Relaxed structures: Fe3AlGe

The outermost plane of Al on both faces of a (10-11) film of Fe3AlGe was replaced by Zn, Ga or In. The film has 20 atoms in its cell. They relaxed, at the in-plane lattice that an earlier step gave it.

A (10-11) film of Fe3AlGe, about 8 Å thick (on the ordered crystal's own axes), spin-polarized, relaxed in PBEsol:
20
Lattice="4.9829 0 0 -2.4914 6.1227 0 0 0 20.5143" pbc="T T F"
Al 0 1.954 6.536
Fe 2.491 2.055 6.768
Ge 0 5.833 7.473
Fe -1.213 3.751 7.752
Fe 1.213 3.751 7.752
Fe 1.234 1.439 8.665
Fe 3.749 1.439 8.665
Ge 2.491 5.484 8.818
Fe 2.491 3.219 9.762
Al 0 3.352 9.858
Al 2.491 0.746 10.657
Fe 0 0.878 10.752
Ge 2.491 4.736 11.696
Fe 1.257 2.659 11.849
Fe 3.726 2.659 11.849
Fe 1.279 0.347 12.762
Fe 3.704 0.347 12.762
Ge 0 4.387 13.041
Fe 0 2.043 13.746
Al 2.491 2.143 13.979

A (10-11) film of Fe3AlGe, about 8 Å thick (on the ordered crystal's own axes), spin-polarized, relaxed in r2SCAN (doubtful):
20
Lattice="4.9829 0 0 -2.4914 6.1227 0 0 0 20.5143" pbc="T T F"
Al 0 1.932 6.186
Fe 2.491 1.732 6.387
Ge 0 5.653 7.23
Fe -1.237 3.585 7.661
Fe 1.237 3.585 7.661
Fe 1.25 1.366 8.477
Fe 3.733 1.366 8.477
Ge 2.491 5.407 8.733
Al 0 3.284 9.845
Fe 2.491 3.212 9.874
Fe 0 0.885 10.64
Al 2.491 0.813 10.67
Ge 2.491 4.813 11.781
Fe 1.241 2.732 12.037
Fe 3.742 2.732 12.037
Fe 1.254 0.512 12.853
Fe 3.729 0.512 12.853
Ge 0 4.567 13.285
Fe 0 2.365 14.127
Al 2.491 2.165 14.329

A (10-11) film of Fe3AlGe, about 8 Å thick (on the ordered crystal's own axes), with Zn for the outermost Al, spin-polarized, relaxed in PBEsol:
20
Lattice="4.9829 0 0 -2.4914 6.1227 0 0 0 20.4443" pbc="T T F"
Zn 0 1.962 6.494
Fe 2.491 2.072 6.745
Ge 0 5.821 7.45
Fe -1.215 3.744 7.713
Fe 1.215 3.744 7.713
Fe 1.238 1.419 8.611
Fe 3.745 1.419 8.611
Ge 2.491 5.477 8.802
Fe 2.491 3.209 9.723
Al 0 3.329 9.818
Al 2.491 0.769 10.626
Fe 0 0.889 10.721
Ge 2.491 4.743 11.642
Fe 1.254 2.678 11.834
Fe 3.729 2.678 11.834
Fe 1.276 0.353 12.731
Fe 3.707 0.353 12.731
Ge 0 4.399 12.994
Fe 0 2.025 13.699
Zn 2.491 2.135 13.95

A (10-11) film of Fe3AlGe, about 8 Å thick (on the ordered crystal's own axes), with Zn for the outermost Al, spin-polarized, relaxed in r2SCAN (doubtful):
20
Lattice="4.9829 0 0 -2.4914 6.1227 0 0 0 20.4443" pbc="T T F"
Zn 0 1.956 6.211
Fe 2.491 1.729 6.362
Ge 0 5.64 7.226
Fe -1.278 3.593 7.623
Fe 1.278 3.593 7.623
Fe 1.265 1.359 8.451
Fe 3.717 1.359 8.451
Ge 2.491 5.416 8.728
Fe 2.491 3.2 9.825
Al 0 3.285 9.793
Fe 0 0.898 10.619
Al 2.491 0.812 10.652
Ge 2.491 4.804 11.717
Fe 1.226 2.738 11.993
Fe 3.757 2.738 11.993
Fe 1.214 0.504 12.822
Fe 3.769 0.504 12.822
Ge 0 4.58 13.219
Fe 0 2.369 14.083
Zn 2.491 2.142 14.234

A (10-11) film of Fe3AlGe, about 8 Å thick (on the ordered crystal's own axes), with Ga for the outermost Al, spin-polarized, relaxed in PBEsol:
20
Lattice="4.9829 0 0 -2.4914 6.1227 0 0 0 20.4443" pbc="T T F"
Ga 0 2.003 6.465
Fe 2.491 2.022 6.706
Ge 0 5.8 7.477
Fe -1.225 3.732 7.731
Fe 1.225 3.732 7.731
Fe 1.234 1.431 8.608
Fe 3.749 1.431 8.608
Ge 2.491 5.472 8.791
Fe 2.491 3.208 9.744
Al 0 3.341 9.831
Al 2.491 0.757 10.613
Fe 0 0.889 10.7
Ge 2.491 4.748 11.653
Fe 1.258 2.666 11.836
Fe 3.725 2.666 11.836
Fe 1.266 0.366 12.713
Fe 3.717 0.366 12.713
Ge 0 4.42 12.967
Fe 0 2.075 13.738
Ga 2.491 2.094 13.979

A (10-11) film of Fe3AlGe, about 8 Å thick (on the ordered crystal's own axes), with Ga for the outermost Al, spin-polarized, relaxed in r2SCAN (doubtful):
20
Lattice="4.9829 0 0 -2.4914 6.1227 0 0 0 20.4443" pbc="T T F"
Ga 0 1.97 6.114
Fe 2.491 1.695 6.317
Ge 0 5.623 7.245
Fe -1.256 3.564 7.625
Fe 1.256 3.564 7.625
Fe 1.256 1.353 8.438
Fe 3.727 1.353 8.438
Ge 2.491 5.394 8.702
Fe 2.491 3.206 9.849
Al 0 3.28 9.803
Al 2.491 0.817 10.642
Fe 0 0.891 10.596
Ge 2.491 4.826 11.742
Fe 1.235 2.744 12.007
Fe 3.748 2.744 12.007
Fe 1.235 0.533 12.819
Fe 3.748 0.533 12.819
Ge 0 4.597 13.199
Fe 0 2.402 14.128
Ga 2.491 2.127 14.33

A (10-11) film of Fe3AlGe, about 8 Å thick (on the ordered crystal's own axes), with In for the outermost Al, spin-polarized, relaxed in PBEsol:
20
Lattice="4.9829 0 0 -2.4914 6.1227 0 0 0 20.4443" pbc="T T F"
In 0 1.901 6.096
Fe 2.491 2.057 6.74
Ge 0 5.835 7.412
Fe -1.209 3.731 7.731
Fe 1.209 3.731 7.731
Fe 1.229 1.445 8.618
Fe 3.754 1.445 8.618
Ge 2.491 5.479 8.774
Fe 2.491 3.221 9.739
Al 0 3.352 9.842
Al 2.491 0.745 10.603
Fe 0 0.877 10.705
Ge 2.491 4.741 11.671
Fe 1.262 2.653 11.826
Fe 3.72 2.653 11.826
Fe 1.283 0.366 12.713
Fe 3.7 0.366 12.713
Ge 0 4.385 13.032
Fe 0 2.04 13.704
In 2.491 2.196 14.348

A (10-11) film of Fe3AlGe, about 8 Å thick (on the ordered crystal's own axes), with In for the outermost Al, spin-polarized, relaxed in r2SCAN (doubtful):
20
Lattice="4.9829 0 0 -2.4914 6.1227 0 0 0 20.4443" pbc="T T F"
In 0 1.984 5.745
Fe 2.491 1.707 6.36
Ge 0 5.633 7.214
Fe -1.262 3.572 7.63
Fe 1.262 3.572 7.63
Fe 1.258 1.365 8.455
Fe 3.724 1.365 8.455
Ge 2.491 5.412 8.687
Fe 2.491 3.212 9.83
Al 0 3.288 9.801
Al 2.491 0.81 10.644
Fe 0 0.885 10.614
Ge 2.491 4.808 11.758
Fe 1.233 2.733 11.989
Fe 3.75 2.733 11.989
Fe 1.229 0.526 12.814
Fe 3.754 0.526 12.814
Ge 0 4.587 13.231
Fe 0 2.39 14.084
In 2.491 2.113 14.7
